Relaxed structures: NiGeO3

In NiGeO3, every Ge atom was replaced by Si or Pb. Each began in the structure of NiGeO3, and the atoms and the lattice relaxed within its symmetry.

NiGeO3 (R-3), spin-polarized, relaxed in r2SCAN:
{"group": "R-3", "cell": {"a": 4.924, "c": 13.697}, "sites": [["Ge", "6c", 0, 0, 0.3471], ["Ni", "6c", 0, 0, 0.1452], ["O", "18f", 0.0189, 0.3728, 0.9228]]}

NiGeO3 (R-3), spin-polarized, relaxed in HSEsol:
{"group": "R-3", "cell": {"a": 4.88, "c": 13.575}, "sites": [["Ge", "6c", 0, 0, 0.3471], ["Ni", "6c", 0, 0, 0.1454], ["O", "18f", 0.0191, 0.3731, 0.9229]]}

NiSiO3 (R-3), spin-polarized, relaxed in r2SCAN:
{"group": "R-3", "cell": {"a": 4.705, "c": 13.614}, "sites": [["Ni", "6c", 0, 0, 0.1445], ["O", "18f", 0.0115, 0.6347, 0.9274], ["Si", "6c", 0, 0, 0.3421]]}

NiSiO3 (R-3), spin-polarized, relaxed in PBEsol:
{"group": "R-3", "cell": {"a": 4.706, "c": 13.564}, "sites": [["Ni", "6c", 0, 0, 0.145], ["O", "18f", 0.0122, 0.6368, 0.927], ["Si", "6c", 0, 0, 0.3421]]}

NiSiO3 (R-3), spin-polarized, relaxed in r2SCAN+rVV10:
{"group": "R-3", "cell": {"a": 4.697, "c": 13.569}, "sites": [["Ni", "6c", 0, 0, 0.1446], ["O", "18f", 0.0115, 0.3766, 0.9272], ["Si", "6c", 0, 0, 0.3423]]}

NiSiO3 (R-3), spin-polarized, relaxed in HSEsol:
{"group": "R-3", "cell": {"a": 4.67, "c": 13.482}, "sites": [["Ni", "6c", 0, 0, 0.1447], ["O", "18f", 0.012, 0.6353, 0.9271], ["Si", "6c", 0, 0, 0.3422]]}

NiPbO3 (R-3), relaxed in PBEsol (doubtful: two programs disagree under PBEsol):
{"group": "R-3", "cell": {"a": 4.922, "c": 20.839}, "sites": [["Ni", "6c", 0, 0, 0.1667], ["O", "18f", 0, 0.6179, 0.55], ["Pb", "6c", 0, 0, 0.3944]]}

NiPbO3 (R-3), relaxed in r2SCAN+rVV10:
{"group": "R-3", "cell": {"a": 4.9, "c": 20.527}, "sites": [["Ni", "6c", 0, 0, 0.1667], ["O", "18f", 0.0002, 0.379, 0.5505], ["Pb", "6c", 0, 0, 0.392]]}

NiPbO3 (R-3), relaxed in HSE06 (doubtful: it relaxed to a cell whose proportions differ from the given one's by over 8%):
{"group": "R-3", "cell": {"a": 4.884, "c": 24.295}, "sites": [["Ni", "6c", 0, 0, "1/6"], ["O", "18f", 0, 0.623, 0.4578], ["Pb", "6c", 0, 0, 0.4088]]}

NiPbO3 (R-3), relaxed in HSEsol:
{"group": "R-3", "cell": {"a": 4.838, "c": 22.092}, "sites": [["Ni", "6c", 0, 0, 0.1667], ["O", "18f", 0, 0.377, 0.5461], ["Pb", "6c", 0, 0, 0.4002]]}

NiSiO3 (R-3), held on the lattice of NiGeO3, spin-polarized, relaxed in r2SCAN:
{"group": "R-3", "cell": {"a": 4.924, "c": 13.697}, "sites": [["Ni", "6c", 0, 0, 0.1414], ["O", "18f", 0.0127, 0.3812, 0.9278], ["Si", "6c", 0, 0, 0.342]]}

NiSiO3 (R-3), held on the lattice of NiGeO3, spin-polarized, relaxed in PBEsol:
{"group": "R-3", "cell": {"a": 4.931, "c": 13.617}, "sites": [["Ni", "6c", 0, 0, 0.1421], ["O", "18f", 0.0137, 0.6337, 0.9273], ["Si", "6c", 0, 0, 0.3419]]}

NiSiO3 (R-3), held on the lattice of NiGeO3, spin-polarized, relaxed in r2SCAN+rVV10:
{"group": "R-3", "cell": {"a": 4.914, "c": 13.642}, "sites": [["Ni", "6c", 0, 0, 0.1415], ["O", "18f", 0.0127, 0.381, 0.9275], ["Si", "6c", 0, 0, 0.3423]]}

NiSiO3 (R-3), held on the lattice of NiGeO3, spin-polarized, relaxed in HSE06:
{"group": "R-3", "cell": {"a": 4.919, "c": 13.728}, "sites": [["Ni", "6c", 0, 0, 0.1407], ["O", "18f", 0.0127, 0.6309, 0.9281], ["Si", "6c", 0, 0, 0.3415]]}

NiSiO3 (R-3), held on the lattice of NiGeO3, spin-polarized, relaxed in HSEsol:
{"group": "R-3", "cell": {"a": 4.88, "c": 13.575}, "sites": [["Ni", "6c", 0, 0, 0.1416], ["O", "18f", 0.0132, 0.3811, 0.9276], ["Si", "6c", 0, 0, 0.342]]}
